PdPt3O2Cl4 (C2/m)

PdPt3O2Cl4 was built from Pd2OCl2 (I41/amd) by replacing 75% of the Pd by Pt in an ordered pattern.

How was it computed?
VASP relaxed the cell in r2SCAN, with PBE PAW potentials (O, Cl, Pd, Pt), a 520 eV cutoff, Gaussian smearing of 0.02 eV. A copy was also relaxed with the hybrid HSE06 (VASP) and PBEsol (VASP).

Computing times, on virtual CPUs of a shared Intel Xeon server
Method | k-points | One run
r2SCAN (VASP) | 5×5×5 | not given
PBEsol (VASP) | 5×5×5 | not given
HSE06 (VASP) | 3×3×3 | not given
PBEsol+DMFT (w2dynamics) | 6×6×6 | 19 min on 8 CPUs
One run is the wall time to compute the 10-atom cell from scratch, at fixed geometry with those k-points, plus any analysis of its bands, orbitals and charges, which differs between methods. Semilocal runs correct the energies, forces and stresses of HSE06 (VASP) for a coarse k-mesh, and a single run's time leaves them out. DMFT's k-points and times are for primitive cells, which can have fewer atoms, and one run covers its bands and all the iterations of its loop.

Spin-orbit coupling is left out of the properties listed below, though the crystal holds Pt. The HSE06 k-mesh is coarse, which can put its gap about 0.05 eV off.

Where are the atoms?
The crystal is monoclinic (C2/m). Its primitive cell in POSCAR format:
PdPt3O2Cl4
1.0
-3.2505 3.276 4.9247
3.2505 -3.2041 4.8778
3.2505 3.2041 -4.8778
O Cl Pd Pt
2 4 1 3
Direct
0.2481 0.7509 0.4973
0.5019 0.4991 0.0027
0.7949 0.7958 0.9991
0.9551 0.4542 0.5009
0.5492 0.0435 0.5057
0.2008 0.2065 0.9943
0.375 0.625 0.75
0.375 0.125 0.75
0.875 0.625 0.25
0.375 0.625 0.25

What does the calculation predict?
Property | r2SCAN | HSE06 | PBEsol
Band gap (eV) | 0.95 | 2.20 | 0.67
Formation energy (eV/atom) | −0.484 | −0.520 | −0.353
Volume per atom (Å³) | 20.65 | 20.74 | 20.24
Harmonic-mean electron mass (m_e) | 1.389 | 1.440 | 1.149
Harmonic-mean hole mass (m_e) | 1.60 | 1.48 | 1.61

In r2SCAN the gap is indirect; the valence edge is mainly Pt d and Cl p; the conduction edge is mainly Pd d. The machine-learned potential MACE-MPA-0 has no result, as it relaxes the crystal to another structure. Dynamical mean-field theory (PBEsol+DMFT in w2dynamics; U = 5.2 eV and J = 0.7 eV on Pd d; a static U of 4 eV on Cl p and 8 eV on O p) describes the paramagnet at 600 K. Such results depend on U and J, and some true Mott insulators stay metals. The paramagnet is a semimetal, or has a gap too narrow to survive at this temperature. It has no large unscreened d moment.